Monoclinic MgAl2GeN4 from first principles

The starting structure is that of GaAlN2 (P3m1), with Ga replaced by equal parts of Mg and Ge in one ordered arrangement.

We optimised the atoms and lattice with plane-wave r2SCAN in VASP, keeping the symmetry. We then ran the hybrid HSE06 (VASP) on the result.

Computing times, on virtual CPUs of a shared Intel Xeon server
Method | k-points | One run
r2SCAN (VASP) | 5×9×5 | 2.2 min on 1 CPU
rSCAN (VASP) | 5×9×5 | 2.1 min on 1 CPU
mBEEF (VASP) | 5×9×5 | 2.1 min on 1 CPU
r2SCAN0 (VASP) | 3×5×3 | 9.4 min on 1 CPU
HSE06 (VASP) | 3×5×3 | 8.6 min on 1 CPU
One run is the wall time to compute the 8-atom cell from scratch, at fixed geometry with those k-points, plus any analysis of its bands, orbitals and charges, which differs between methods.

A mobility here is the drift mobility that phonons alone allow, with no impurities, defects or alloy disorder; a Hall mobility can be 0.6 to 2 times that. It is from the Boltzmann equation at the r2SCAN geometry, with bands fitted to a separate HSE06 run and spin–orbit coupling added. The phonons and couplings are PBEsol's, as the program for them takes no meta-GGA. The phonons are adjusted to match the speeds of sound and zone-centre vibrations of r2SCAN (VASP), and PBEsol's permittivity is lowered by a rule tuned to measured ones. In tests with r2SCAN the mobility was 0.7 to 1.2 times the highest measured one for the purest crystals (Si, Ge, GaAs and InP). Across 33 crystals this ratio was typically 1.3, as it was with PBEsol, and between 0.8 and 5 in four cases out of five. A change of under about 10% can be numerical.

The crystal is monoclinic (Pm). Its primitive cell in POSCAR format:
MgAl2GeN4
1.0
5.0706 0 0.0019
0 3.131 0
0.0021 0 5.5676
N Mg Al Ge
4 1 2 1
Direct
0.1266 0 0.3336
0.6288 0 0.0244
0.0917 0.5 0.8294
0.6261 0.5 0.4838
0.499 0.5 0.8374
0.9935 0 0.9963
0.0048 0.5 0.5051
0.5022 0 0.3234

Method | Band gap (eV) | Formation energy (eV/atom) | Volume per atom (Å³) | Electron mobility at 300 K (mean over directions), in cm²/(V s)
r2SCAN | 2.78 | −1.170 | 11.05 | 670
HSE06 | 3.68 | n/a | n/a | n/a

In r2SCAN the gap is direct; the valence edge is mainly N p; the conduction edge is mainly N s and Ge s. r2SCAN0 typically makes a semiconductor's gap 0.7 eV too wide. The hybrid r2SCAN0 in the program VASP disagrees on the band gap, giving 4.73 eV.

At 0 K, r2SCAN finds no imaginary vibration at the zone centre.